Relaxed structures: HfTe5

In HfTe5, one Hf atom in 6 was replaced by V, Mo or Pb. All runs used one cell of 36 atoms, in which the atoms and the lattice relaxed.

HfTe5 (Cmcm), relaxed in rVV10:
{"group": "Cmcm", "cell": {"a": 4.06, "b": 14.716, "c": 13.857}, "sites": [["Hf", "4c", 0, 0.1814, 0.25], ["Te", "4c", 0, 0.1655, 0.75], ["Te", "8f", 0, 0.2901, 0.0662], ["Te", "8f", 0, 0.432, 0.648]]}

V substituting for Hf in HfTe5 (Cmcm), 1 in 6, spin-polarized, relaxed in rVV10:
{"group": "Amm2", "cell": {"a": 13.84, "b": 12.11, "c": 14.68}, "sites": [["Hf", "2a", 0, 0, 0.5151], ["Hf", "4d", 0, 0.1661, 0.016], ["Hf", "4e", 0.5, 0.1672, 0.6514], ["Te", "2a", 0, 0, 0.1695], ["Te", "2b", 0.5, 0, 0.4979], ["Te", "4c", 0.1024, 0, 0.9019], ["Te", "4c", 0.1832, 0, 0.6244], ["Te", "4c", 0.3231, 0, 0.0453], ["Te", "4c", 0.3978, 0, 0.7664], ["Te", "4d", 0, 0.167, 0.6689], ["Te", "4e", 0.5, 0.1634, 0.001], ["Te", "8f", 0.1022, 0.1671, 0.4018], ["Te", "8f", 0.1851, 0.1664, 0.1247], ["Te", "8f", 0.3161, 0.1665, 0.5426], ["Te", "8f", 0.4, 0.1589, 0.2609], ["V", "2b", 0.5, 0, 0.1474]]}

V substituting for Hf in HfTe5 (Cmcm), 1 in 6, spin-polarized, relaxed in r2SCAN+rVV10:
{"group": "Amm2", "cell": {"a": 13.674, "b": 11.897, "c": 14.719}, "sites": [["Hf", "2a", 0, 0, 0.5166], ["Hf", "4d", 0, 0.1662, 0.0176], ["Hf", "4e", 0.5, 0.1671, 0.6496], ["Te", "2a", 0, 0, 0.1677], ["Te", "2b", 0.5, 0, 0.4994], ["Te", "4c", 0.1011, 0, 0.904], ["Te", "4c", 0.183, 0, 0.6233], ["Te", "4c", 0.3238, 0, 0.0461], ["Te", "4c", 0.399, 0, 0.7642], ["Te", "4d", 0, 0.167, 0.6671], ["Te", "4e", 0.5, 0.1633, 0.0023], ["Te", "8f", 0.101, 0.1671, 0.4038], ["Te", "8f", 0.1852, 0.1663, 0.1233], ["Te", "8f", 0.3162, 0.1665, 0.544], ["Te", "8f", 0.4009, 0.1597, 0.2593], ["V", "2b", 0.5, 0, 0.1464]]}

Mo substituting for Hf in HfTe5 (Cmcm), 1 in 6, relaxed in rVV10:
{"group": "Amm2", "cell": {"a": 13.919, "b": 12.031, "c": 14.673}, "sites": [["Hf", "2a", 0, 0, 0.5177], ["Hf", "4d", 0, 0.1662, 0.0183], ["Hf", "4e", 0.5, 0.1687, 0.6482], ["Mo", "2b", 0.5, 0, 0.1419], ["Te", "2a", 0, 0, 0.1718], ["Te", "2b", 0.5, 0, 0.4956], ["Te", "4c", 0.1016, 0, 0.9031], ["Te", "4c", 0.1833, 0, 0.6261], ["Te", "4c", 0.3212, 0, 0.0438], ["Te", "4c", 0.3985, 0, 0.7638], ["Te", "4d", 0, 0.1676, 0.6712], ["Te", "4e", 0.5, 0.1629, 0.9974], ["Te", "8f", 0.1018, 0.167, 0.4039], ["Te", "8f", 0.184, 0.1674, 0.1273], ["Te", "8f", 0.3167, 0.1663, 0.5414], ["Te", "8f", 0.4005, 0.1579, 0.2598]]}

Mo substituting for Hf in HfTe5 (Cmcm), 1 in 6, relaxed in r2SCAN+rVV10:
{"group": "Amm2", "cell": {"a": 13.703, "b": 11.868, "c": 14.748}, "sites": [["Hf", "2a", 0, 0, 0.5181], ["Hf", "4d", 0, 0.1662, 0.0191], ["Hf", "4e", 0.5, 0.1696, 0.6477], ["Mo", "2b", 0.5, 0, 0.1424], ["Te", "2a", 0, 0, 0.1687], ["Te", "2b", 0.5, 0, 0.4991], ["Te", "4c", 0.1003, 0, 0.9045], ["Te", "4c", 0.1831, 0, 0.6239], ["Te", "4c", 0.3234, 0, 0.0454], ["Te", "4c", 0.3998, 0, 0.7623], ["Te", "4d", 0, 0.1676, 0.6681], ["Te", "4e", 0.5, 0.1632, 0.0004], ["Te", "8f", 0.1008, 0.1671, 0.4053], ["Te", "8f", 0.185, 0.167, 0.1244], ["Te", "8f", 0.3167, 0.1664, 0.5437], ["Te", "8f", 0.4016, 0.1577, 0.2589]]}

Pb substituting for Hf in HfTe5 (Cmcm), 1 in 6, relaxed in rVV10:
{"group": "Amm2", "cell": {"a": 13.887, "b": 12.298, "c": 14.972}, "sites": [["Hf", "2a", 0, 0, 0.5138], ["Hf", "4d", 0, 0.1657, 0.0125], ["Hf", "4e", 0.5, 0.1646, 0.6418], ["Pb", "2b", 0.5, 0, 0.1694], ["Te", "2a", 0, 0, 0.1636], ["Te", "2b", 0.5, 0, 0.4945], ["Te", "4c", 0.1043, 0, 0.9038], ["Te", "4c", 0.1832, 0, 0.6211], ["Te", "4c", 0.3076, 0, 0.0356], ["Te", "4c", 0.4006, 0, 0.7647], ["Te", "4d", 0, 0.1669, 0.6634], ["Te", "4e", 0.5, 0.169, 0.0021], ["Te", "8f", 0.1013, 0.1665, 0.4017], ["Te", "8f", 0.183, 0.1658, 0.1211], ["Te", "8f", 0.3141, 0.1663, 0.5414], ["Te", "8f", 0.3995, 0.2047, 0.278]]}

Pb substituting for Hf in HfTe5 (Cmcm), 1 in 6, relaxed in r2SCAN+rVV10:
{"group": "Amm2", "cell": {"a": 13.717, "b": 12.1, "c": 15.007}, "sites": [["Hf", "2a", 0, 0, 0.5144], ["Hf", "4d", 0, 0.166, 0.0129], ["Hf", "4e", 0.5, 0.1653, 0.6425], ["Pb", "2b", 0.5, 0, 0.1663], ["Te", "2a", 0, 0, 0.1607], ["Te", "2b", 0.5, 0, 0.4983], ["Te", "4c", 0.1029, 0, 0.9051], ["Te", "4c", 0.1834, 0, 0.6191], ["Te", "4c", 0.307, 0, 0.0376], ["Te", "4c", 0.4015, 0, 0.7639], ["Te", "4d", 0, 0.167, 0.6608], ["Te", "4e", 0.5, 0.1693, 0.0043], ["Te", "8f", 0.1003, 0.1663, 0.403], ["Te", "8f", 0.1826, 0.1659, 0.1186], ["Te", "8f", 0.3145, 0.1664, 0.5435], ["Te", "8f", 0.4006, 0.2036, 0.2769]]}
